Relaxed structures: Sc4TiMnNi6

In Sc4TiMnNi6, every Ni atom was replaced by Fe, Co, Cu or Pt. Each began in the structure of Sc4TiMnNi6, and the atoms and the lattice relaxed within its symmetry.

Sc4TiMnNi6 (P-3m1), spin-polarized, relaxed in r2SCAN (VASP):
{"group": "P-3m1", "cell": {"a": 5.058, "c": 7.881}, "sites": [["Mn", "1b", 0, 0, 0.5], ["Ni", "6i", 0.172, 0.344, 0.7517], ["Sc", "2d", "1/3", "2/3", 0.0649], ["Sc", "2d", "1/3", "2/3", 0.4376], ["Ti", "1a", 0, 0, 0]]}

Sc4TiMnCo6 (P-3m1), spin-polarized, relaxed in PBEsol (Quantum ESPRESSO):
{"group": "P-3m1", "cell": {"a": 4.963, "c": 7.547}, "sites": [["Co", "6i", 0.1721, 0.3442, 0.7452], ["Mn", "1b", 0, 0, 0.5], ["Sc", "2d", "1/3", "2/3", 0.0692], ["Sc", "2d", "1/3", "2/3", 0.4426], ["Ti", "1a", 0, 0, 0]]}

Sc4TiMnCu6 (P-3m1), spin-polarized, relaxed in PBEsol (Quantum ESPRESSO):
{"group": "P-3m1", "cell": {"a": 5.034, "c": 8.23}, "sites": [["Cu", "6i", 0.1691, 0.3382, 0.7456], ["Mn", "1b", 0, 0, 0.5], ["Sc", "2d", "1/3", "2/3", 0.0587], ["Sc", "2d", "1/3", "2/3", 0.4364], ["Ti", "1a", 0, 0, 0]]}

Sc4TiMnPt6 (P-3m1), spin-polarized, relaxed in PBEsol (Quantum ESPRESSO):
{"group": "P-3m1", "cell": {"a": 5.346, "c": 8.112}, "sites": [["Mn", "1b", 0, 0, 0.5], ["Pt", "6i", 0.1696, 0.3392, 0.7513], ["Sc", "2d", "1/3", "2/3", 0.0634], ["Sc", "2d", "1/3", "2/3", 0.4392], ["Ti", "1a", 0, 0, 0]]}

Sc4TiMnPt6 (P-3m1), held on the lattice of Sc4TiMnNi6, spin-polarized, relaxed in r2SCAN (VASP):
{"group": "P-3m1", "cell": {"a": 5.058, "c": 7.881}, "sites": [["Mn", "1b", 0, 0, 0.5], ["Pt", "6i", 0.1695, 0.339, 0.7502], ["Sc", "2d", "1/3", "2/3", 0.0668], ["Sc", "2d", "1/3", "2/3", 0.4363], ["Ti", "1a", 0, 0, 0]]}

Sc4TiMnPt6 (P-3m1), held on the lattice of Sc4TiMnNi6, spin-polarized, relaxed in PBEsol (Quantum ESPRESSO):
{"group": "P-3m1", "cell": {"a": 4.978, "c": 7.831}, "sites": [["Mn", "1b", 0, 0, 0.5], ["Pt", "6i", 0.1691, 0.3382, 0.749], ["Sc", "2d", "1/3", "2/3", 0.0692], ["Sc", "2d", "1/3", "2/3", 0.4385], ["Ti", "1a", 0, 0, 0]]}
